WRu3CN3 (P3m1)

WRu3CN3 was modelled from WMo3CN3 (P3m1; itself made from MoN by substitution) by replacing Mo by Ru.

How was it computed?
We optimised the atoms and lattice with plane-wave PBE in Quantum ESPRESSO, keeping the symmetry. For comparison we relaxed it with the machine-learned potential PET-MAD-S 1.6 and r2SCAN (VASP).

Computing times, on virtual CPUs of a shared server
Method | k-points | One run
PBE (Quantum ESPRESSO) | 14×14×3 | 2.1 min on 8 CPUs
r2SCAN (VASP) | 14×14×3 | not given
PET-MAD-S 1.6 | n/a | under 1 s on 1 CPU
One run is the wall time to compute the 8-atom cell from scratch, at fixed geometry with those k-points, plus any analysis of its bands, orbitals and charges, which differs between methods.

A machine-learned potential finds that this structure, once disturbed, distorts and gains at least 113 meV per atom. The density of states is a broadened average over interpolated bands, and can be 20% or more from the value at the Fermi level itself. The formation energy's elemental references include diamond-cubic C.

Where are the atoms?
The crystal is trigonal, P3m1 (No. 156), with a = 2.907 Å, c = 11.253 Å. Its sites are C 1a (0, 0, 0.8796); N 1c (2/3, 1/3, 0.3652), 1a (0, 0, 0.6047), 1c (2/3, 1/3, 0.1417); Ru 1b (1/3, 2/3, 0.7534), 1b (1/3, 2/3, 0.5153), 1b (1/3, 2/3, 0.9880); W 1b (1/3, 2/3, 0.2522).

What does the calculation predict?
Property | PBE | PET-MAD-S 1.6 | r2SCAN
Formation energy (eV/atom) | 0.285 | 0.184 | 0.203
Volume per atom (Å³) | 10.29 | 10.33 | 10.19
Density of states at E_F (states/eV per atom) | 0.76 | n/a | 0.72

It has no band gap in PBE, and the states at the Fermi level are mainly Ru d.

What is known of its stability?
At 0 K, PET-MAD-S 1.6 finds it unstable, with imaginary vibration at the zone centre (down to 140i cm⁻¹). In PBE it is unstable against its elements.